Relaxed structures: MgCdPI

In strained MgCdPI, one P atom in 9 was replaced by S or As. All runs used one cell of 36 atoms, in which the atoms and the lattice normal to the strained plane relaxed.

S substituting for P in MgCdPI (P3m1), under -1% of biaxial strain in the (0001) plane (on the ordered crystal's own axes), 1 in 9, relaxed in PBE:
{"group": "R3m", "cell": {"a": 12.906, "c": 24.651}, "sites": [["Cd", "9b", 0.1036, 0.5518, 0.2434], ["Cd", "9b", 0.1102, 0.2203, 0.2444], ["Cd", "9b", 0.1108, 0.2217, 0.9114], ["I", "9b", 0.1086, 0.5543, 0.0753], ["I", "9b", 0.1106, 0.2212, 0.7414], ["I", "9b", 0.1111, 0.5555, 0.7401], ["Mg", "3a", 0, 0, 0.1368], ["Mg", "3a", 0, 0, 0.4642], ["Mg", "3a", 0, 0, 0.8055], ["Mg", "18c", 0.0044, 0.3365, 0.8047], ["P", "3a", 0, 0, 0.2352], ["P", "3a", 0, 0, 0.9039], ["P", "18c", 0.0005, 0.3318, 0.2365], ["S", "3a", 0, 0, 0.5598]]}

As substituting for P in MgCdPI (P3m1), under -1% of biaxial strain in the (0001) plane (on the ordered crystal's own axes), 1 in 9, relaxed in PBE (doubtful):
{"group": "R3m", "cell": {"a": 12.906, "c": 24.732}, "sites": [["As", "3a", 0, 0, 0.5839], ["Cd", "9b", 0.1034, 0.5517, 0.2439], ["Cd", "9b", 0.1108, 0.2216, 0.2421], ["Cd", "9b", 0.1109, 0.2217, 0.9074], ["I", "9b", 0.1085, 0.2169, 0.411], ["I", "9b", 0.1106, 0.5553, 0.4069], ["I", "9b", 0.1109, 0.2217, 0.0741], ["Mg", "3a", 0, 0, 0.1371], ["Mg", "3a", 0, 0, 0.4814], ["Mg", "3a", 0, 0, 0.8023], ["Mg", "18c", 0.0004, 0.3334, 0.8032], ["P", "3a", 0, 0, 0.235], ["P", "3a", 0, 0, 0.9001], ["P", "18c", 0.002, 0.3344, 0.9009]]}
